Relaxed structures: Au4SnIn

In Au4SnIn at 8 GPa, every Au atom was replaced by Cu or Ag. Each began in the structure of Au4SnIn, and the atoms and the lattice relaxed at 8 GPa within its symmetry.

Au4SnIn (R3), at 8 GPa, relaxed in PBE (GPAW):
{"group": "R3", "cell": {"a": 5.477, "c": 13.331}, "sites": [["Au", "3a", 0, 0, 0.3334], ["Au", "9b", 0.0641, 0.7295, 0.167], ["In", "3a", 0, 0, 0.6923], ["Sn", "3a", 0, 0, 0.9733]]}

Au4SnIn (R3), at 8 GPa, relaxed in BLYP (SIESTA):
{"group": "R3", "cell": {"a": 5.589, "c": 13.707}, "sites": [["Au", "3a", 0, 0, 0.3336], ["Au", "9b", 0.0771, 0.7429, 0.1669], ["In", "3a", 0, 0, 0.6979], ["Sn", "3a", 0, 0, 0.9677]]}

Cu4SnIn (F-43m), at 8 GPa, relaxed in r2SCAN (VASP):
{"group": "F-43m", "cell": {"a": 6.977}, "sites": [["Cu", "16e", 0.1252, 0.1252, 0.6252], ["In", "4a", 0, 0, 0], ["Sn", "4c", 0.25, 0.25, 0.25]]}

Cu4SnIn (F-43m), at 8 GPa, relaxed in PBE (GPAW):
{"group": "F-43m", "cell": {"a": 7.062}, "sites": [["Cu", "16e", 0.1248, 0.1248, 0.3752], ["In", "4d", 0.25, 0.25, 0.75], ["Sn", "4a", 0, 0, 0]]}

Cu4SnIn (F-43m), at 8 GPa, relaxed in BLYP (SIESTA):
{"group": "F-43m", "cell": {"a": 7.186}, "sites": [["Cu", "16e", 0.1248, 0.1248, 0.8752], ["In", "4c", 0.25, 0.25, 0.25], ["Sn", "4b", 0, 0, 0.5]]}

Ag4SnIn (R3), at 8 GPa, relaxed in r2SCAN (VASP):
{"group": "R3", "cell": {"a": 5.188, "c": 13.87}, "sites": [["Ag", "3a", 0, 0, 0.333], ["Ag", "9b", 0.0039, 0.668, 0.1667], ["In", "3a", 0, 0, 0.667], ["Sn", "3a", 0, 0, 0.9998]]}

Ag4SnIn (R3), at 8 GPa, relaxed in PBE (GPAW):
{"group": "R3", "cell": {"a": 5.216, "c": 13.986}, "sites": [["Ag", "3a", 0, 0, 0.3329], ["Ag", "9b", 0.0047, 0.669, 0.1667], ["In", "3a", 0, 0, 0.6678], ["Sn", "3a", 0, 0, 0.9991]]}

Ag4SnIn (R3), at 8 GPa, relaxed in BLYP (SIESTA):
{"group": "R3", "cell": {"a": 5.371, "c": 14.223}, "sites": [["Ag", "3a", 0, 0, 0.3331], ["Ag", "9b", 0.0194, 0.6837, 0.1667], ["In", "3a", 0, 0, 0.6727], ["Sn", "3a", 0, 0, 0.9942]]}
